Crystal record: CrIr5 (Amm2)

CrIr5 was modelled from CrRu5 (Amm2) by replacing Ru by Ir.

Method
r2SCAN: meta-GGA DFT (VASP), gave the structure
PBEsol: plane-wave DFT (Quantum ESPRESSO), relaxed for itself
MACE-MPA-0: machine-learned potential, relaxed for itself

Computing times, on virtual CPUs of a shared AMD EPYC server
Method | k-points | One run
r2SCAN (VASP) | 13×9×13 | not given
r2SCAN (GPAW) | 13×9×13 | 13 min on 8 CPUs
PBEsol (Quantum ESPRESSO) | 13×9×13 | not given
v2-sregTM (VASP) | 13×9×13 | not given
MACE-MPA-0 | n/a | under 1 s on 1 CPU
One run is the wall time to compute the 6-atom cell from scratch, at fixed geometry with those k-points, plus any analysis of its bands, orbitals and charges, which differs between methods.

The properties listed below are for a state with no moment on Cr. The density of states is a broadened average over interpolated bands, and can be 20% or more from the value at the Fermi level itself.

Structure
The crystal is orthorhombic (Amm2). Its primitive cell in extended XYZ format, in Å:
6
Lattice="0 -2.7191 0 4.3244 0 0 0 1.3595 7.0628" pbc="T T T"
Cr 0 -1.36 7.05
Ir 0 -1.36 2.295
Ir 0 0 4.793
Ir 2.162 -1.36 5.534
Ir 2.162 -1.36 0.757
Ir 2.162 0 3.141

Properties
Method | Formation energy (eV/atom) | Volume per atom (Å³) | Bulk modulus (GPa) | Density of states within 0.4 eV of E_F (states/eV per atom)
r2SCAN | −0.044 | 13.84 | n/a | 0.89
PBEsol | −0.101 | 13.62 | n/a | 0.90
MACE-MPA-0 | −0.086 | 14.03 | 351 | n/a

It has no band gap in r2SCAN, and the states at the Fermi level are mainly Ir d and Cr d.

Stability
At 0 K, MACE-MPA-0 finds no imaginary vibration in a supercell of 48 atoms.